Relaxed structures: CsUCuSe3

Biaxial strain was applied to CsUCuSe3 in the (100) plane. Positive strain is tensile. The atoms and the rest of the lattice relaxed, so that the only stress is the imposed one.

CsUCuSe3 (Cmcm), spin-polarized, relaxed in LDA:
{"group": "Cmcm", "cell": {"a": 3.99, "b": 15.492, "c": 10.381}, "sites": [["Cs", "4c", 0, 0.2584, 0.75], ["Cu", "4c", 0, 0.4676, 0.25], ["Se", "4c", 0, 0.0585, 0.25], ["Se", "8f", 0, 0.381, 0.0596], ["U", "4a", 0, 0, 0]]}

CsUCuSe3 (Cmcm), +0.5% biaxial strain in the (100) plane, spin-polarized, relaxed in PBEsol:
{"group": "Cmcm", "cell": {"a": 4.03, "b": 15.889, "c": 10.549}, "sites": [["Cs", "4c", 0, 0.2574, 0.75], ["Cu", "4c", 0, 0.4684, 0.25], ["Se", "4c", 0, 0.0576, 0.25], ["Se", "8f", 0, 0.3835, 0.0602], ["U", "4a", 0, 0, 0]]}

CsUCuSe3 (Cmcm), +1% biaxial strain in the (100) plane, spin-polarized, relaxed in PBEsol:
{"group": "Cmcm", "cell": {"a": 4.024, "b": 15.968, "c": 10.601}, "sites": [["Cs", "4c", 0, 0.2574, 0.75], ["Cu", "4c", 0, 0.4682, 0.25], ["Se", "4c", 0, 0.057, 0.25], ["Se", "8f", 0, 0.3839, 0.0607], ["U", "4a", 0, 0, 0]]}

CsUCuSe3 (Cmcm), +1.5% biaxial strain in the (100) plane, spin-polarized, relaxed in PBEsol:
{"group": "Cmcm", "cell": {"a": 4.017, "b": 16.047, "c": 10.654}, "sites": [["Cs", "4c", 0, 0.2574, 0.75], ["Cu", "4c", 0, 0.468, 0.25], ["Se", "4c", 0, 0.0564, 0.25], ["Se", "8f", 0, 0.3843, 0.0612], ["U", "4a", 0, 0, 0]]}

CsUCuSe3 (Cmcm), +1.5% biaxial strain in the (100) plane, spin-polarized, relaxed in LDA:
{"group": "Cmcm", "cell": {"a": 3.966, "b": 15.726, "c": 10.536}, "sites": [["Cs", "4c", 0, 0.2586, 0.75], ["Cu", "4c", 0, 0.4669, 0.25], ["Se", "4c", 0, 0.0566, 0.25], ["Se", "8f", 0, 0.3822, 0.0611], ["U", "4a", 0, 0, 0]]}

CsUCuSe3 (Cmcm), +1.5% biaxial strain in the (100) plane, other dimensions held, spin-polarized, relaxed in PBEsol:
{"group": "Cmcm", "cell": {"a": 4.037, "b": 16.047, "c": 10.654}, "sites": [["Cs", "4c", 0, 0.2572, 0.75], ["Cu", "4c", 0, 0.4686, 0.25], ["Se", "4c", 0, 0.0565, 0.25], ["Se", "8f", 0, 0.3848, 0.0612], ["U", "4a", 0, 0, 0]]}
